Computed properties of Cs4KF5 (I4)

Cs4KF5 was derived from Rb4TlF5 (I4) by replacing Rb by Cs, then replacing Tl by K.

How was it computed?
Structure relaxed by r2SCAN in our DFT code. Also run on that structure: the hybrid HSE06 (our DFT code). Relaxed separately: PBEsol (our DFT code) and the machine-learned potential PET-MAD-S 1.6.

Computing times, on virtual CPUs of a shared AMD EPYC server
Method | k-points | One run
r2SCAN (our DFT code) | 5×5×5 | 55 s on 1 CPU
PBEsol (our DFT code) | 5×5×5 | 30 s on 1 CPU
SCAN (GPAW) | 5×5×5 | not given
r2SCAN-L (VASP) | 5×5×5 | not given
DD-PBE0 (our DFT code) | 3×3×3 | 74 s on 1 CPU
HSE06 (our DFT code) | 3×3×3 | 57 s on 1 CPU
PET-MAD-S 1.6 | n/a | under 1 s on 1 CPU
One run is the wall time to compute the 10-atom cell from scratch, at fixed geometry with those k-points, plus any analysis of its bands, orbitals and charges, which differs between methods. One run of DD-PBE0 (our DFT code) leaves out the run for its permittivity. Semilocal runs correct the energies, forces and stresses of HSE06 (our DFT code) for a coarse k-mesh, and a single run's time leaves them out.

The HSE06 k-mesh is coarse, which can put its gap about 0.05 eV off.

Where are the atoms?
The crystal is tetragonal (I4). Its primitive cell in extended XYZ format, in Å:
10
Lattice="-4.6462 4.6462 2.9528 4.6462 -4.6462 2.9528 4.6462 4.6462 -2.9528" pbc="T T T"
F 0 0 5.833
F 2.568 0.86 2.915
F 5.507 2.078 -0.037
F 2.078 3.786 -0.037
F -0.86 2.568 2.915
Cs 2.773 0.905 -0.036
Cs 0.905 6.519 -0.036
Cs 1.873 3.741 2.917
Cs 3.741 -1.873 2.917
K 0 0 2.934

Cs has 6 F at 2.92 to 3.15 Å; K has 6 F at 2.71 to 3.01 Å.

What is known of its stability?
At 0 K, r2SCAN finds a vibration that is very soft or unstable, though PBEsol finds no imaginary vibration at the zone centre.

What does the calculation predict?
Property | r2SCAN | HSE06 | PBEsol | PET-MAD-S 1.6
Band gap (eV) | 6.19 | 7.32 | 5.42 | n/a
Formation energy (eV/atom) | −2.858 | n/a | −2.661 | −2.881
Volume per atom (Å³) | 25.50 | n/a | 24.90 | 25.46
Bulk modulus (GPa) | n/a | n/a | 25 | 25
Harmonic-mean electron mass (m_e) | 0.438 | 0.434 | 0.423 | n/a
Mean electronic permittivity | 2.23 | n/a | 2.37 | n/a

In r2SCAN the gap is indirect; the valence edge is mainly F p; the conduction edge is mainly Cs s. The hybrid DD-PBE0 in our DFT code disagrees on the band gap, giving 10.17 eV.